Relaxed structures: ZnSiBi2

In ZnSiBi2, every Bi atom was replaced by P, As or Sb. Each began in the structure of ZnSiBi2, and the atoms and the lattice relaxed within its symmetry.

ZnSiBi2 (P4/mmm), unstable to distortion according to a learned potential, relaxed in PBEsol (GPAW):
{"group": "P4/mmm", "cell": {"a": 3.657, "c": 6.912}, "sites": [["Bi", "2h", 0.5, 0.5, 0.2427], ["Si", "1a", 0, 0, 0], ["Zn", "1b", 0, 0, 0.5]]}

ZnSiP2 (P4/mmm), unstable to distortion according to a learned potential, relaxed in PBEsol (GPAW):
{"group": "P4/mmm", "cell": {"a": 3.108, "c": 6.016}, "sites": [["P", "2h", 0.5, 0.5, 0.221], ["Si", "1a", 0, 0, 0], ["Zn", "1b", 0, 0, 0.5]]}

ZnSiAs2 (P4/mmm), unstable to distortion according to a learned potential, relaxed in PBEsol (GPAW):
{"group": "P4/mmm", "cell": {"a": 3.415, "c": 5.767}, "sites": [["As", "2h", 0.5, 0.5, 0.2484], ["Si", "1a", 0, 0, 0], ["Zn", "1b", 0, 0, 0.5]]}

ZnSiSb2 (P4/mmm), held on the lattice of ZnSiBi2, relaxed in PBEsol (GPAW):
{"group": "P4/mmm", "cell": {"a": 3.658, "c": 6.913}, "sites": [["Sb", "2h", 0.5, 0.5, 0.2286], ["Si", "1a", 0, 0, 0], ["Zn", "1b", 0, 0, 0.5]]}
